Relaxed structures: MnCO3

In MnCO3, every Mn atom was replaced by Fe or Ni. Each began in the structure of MnCO3, and the atoms and the lattice relaxed within its symmetry.

MnCO3 (R-3c), spin-polarized, relaxed in PBEsol (GPAW):
{"group": "R-3c", "cell": {"a": 4.759, "c": 15.43}, "sites": [["C", "6a", 0, 0, 0.25], ["Mn", "6b", 0, 0, 0], ["O", "18e", 0, 0.2717, 0.75]]}

FeCO3 (R-3c), spin-polarized, not the ground state, relaxed in PBEsol (GPAW):
{"group": "R-3c", "cell": {"a": 4.671, "c": 14.986}, "sites": [["C", "6a", 0, 0, 0.25], ["Fe", "6b", 0, 0, 0], ["O", "18e", 0, 0.2769, 0.25]]}

FeCO3 (R-3c), held on the lattice of MnCO3, spin-polarized, relaxed in PBEsol (GPAW):
{"group": "R-3c", "cell": {"a": 4.759, "c": 15.428}, "sites": [["C", "6a", 0, 0, 0.25], ["Fe", "6b", 0, 0, 0], ["O", "18e", 0, 0.2728, 0.25]]}
